Computed properties of V4Fe4N (Imm2)

The starting structure is that of Fe8N (I4/mmm), with half of the Fe replaced by V in one ordered arrangement.

How was it computed?
PBEsol: plane-wave DFT (Quantum ESPRESSO), gave the structure
PET-OMat-S: machine-learned potential, relaxed for itself
r2SCAN: meta-GGA DFT (GPAW), at the PBEsol geometry

Computing times, on virtual CPUs of a shared server
Method | k-points | One run
PBEsol (Quantum ESPRESSO) | 7×7×7 | 3.1 min on 8 CPUs
r2SCAN (GPAW) | 7×7×7 | not given
PET-OMat-S | n/a | under 1 s on 1 CPU
One run is the wall time to compute the 9-atom cell from scratch, at fixed geometry with those k-points, plus any analysis of its bands, orbitals and charges, which differs between methods.

The density of states is a broadened average over interpolated bands, and can be 20% or more from the value at the Fermi level itself. The properties listed below are for a state with no moment on Fe.

Where are the atoms?
The crystal is orthorhombic (Imm2). Its primitive cell in POSCAR format:
V4Fe4N
1.0
-2.8582 3.0342 2.7801
2.8582 -3.0342 2.7801
2.8582 3.0342 -2.7801
N V Fe
1 4 4
Direct
0.99 0.99 0
0.7487 0.4928 0.256
0.2448 0.4921 0.2472
0.2448 0.9976 0.7528
0.2368 0.4928 0.744
0.3134 0.0174 0.296
0.7214 0.0174 0.704
0.75 0.967 0.217
0.75 0.533 0.783

What is known of its stability?
At 0 K, PET-OMat-S finds no imaginary vibration in a supercell of 72 atoms.

What does the calculation predict?
Property | Method and value
Formation energy (eV/atom) | PBEsol gives −0.248, PET-OMat-S gives −0.197
Volume per atom (Å³) | PBEsol gives 10.72, PET-OMat-S gives 11.23
Bulk modulus (GPa) | PET-OMat-S gives 191
Density of states at E_F (states/eV per atom) | PBEsol gives 1.07, r2SCAN gives 0.94

It has no band gap in PBEsol, and the states at the Fermi level are mainly Fe d and V d.